Computed properties of Ti4CrWN6 (C2/m)

This crystal was built from Ti2CrN3 (Immm; itself made from TiN by substitution) by replacing 50% of the Cr by W in an ordered pattern.

Method
Structure relaxed by PBE in the program VASP. Also run on that structure: LDA (Quantum ESPRESSO). Relaxed separately: the machine-learned potential PET-OMat-S.

Computing times, on virtual CPUs of a shared server
Method | k-points | One run
PBE (VASP) | 7×7×7 | not given
LDA (Quantum ESPRESSO) | 7×7×7 | 4.7 min on 12 CPUs
TPSS (VASP) | 7×7×7 | not given
PET-OMat-S | n/a | under 1 s on 1 CPU
One run is the wall time to compute the 12-atom cell from scratch, at fixed geometry with those k-points, plus any analysis of its bands, orbitals and charges, which differs between methods.

A machine-learned potential finds that this structure, once disturbed, distorts and gains at least 9 meV per atom. The density of states is a broadened average over interpolated bands, and can be 20% or more from the value at the Fermi level itself. The spins were started parallel, and another order may lie lower.

Properties
Property | Method and value
Formation energy (eV/atom) | PBE gives −1.223, PET-OMat-S gives −1.249
Spin moment per atom (μB) | PBE gives 0.18, LDA gives 0.17
Volume per atom (Å³) | PBE gives 9.57, PET-OMat-S gives 9.56
Bulk modulus (GPa) | PET-OMat-S gives 259
Density of states within 0.4 eV of E_F (states/eV per atom) | PBE gives 0.47, LDA gives 0.52

It has no band gap in PBE.

Stability
At 0 K, PET-OMat-S finds it unstable, with imaginary vibration at the zone centre (down to 139i cm⁻¹).

Structure
The crystal is monoclinic (C2/m). Its primitive cell in fractional coordinates:
a, b, c = 5.202, 5.202, 5.206 Å; α, β, γ = 80.27°, 99.73°, 60.03°
N 0.4226 0.9114 0.2529
N 0.9114 0.4226 0.7471
N 0.0886 0.5774 0.2529
N 0.5774 0.0886 0.7471
N 0.744 0.256 0.2579
N 0.256 0.744 0.7421
Ti 0.8353 0.8353 0.5
Ti 0.3397 0.3397 0
Ti 0.6603 0.6603 0
Ti 0.1647 0.1647 0.5
W 0 0 0
Cr 0.5 0.5 0.5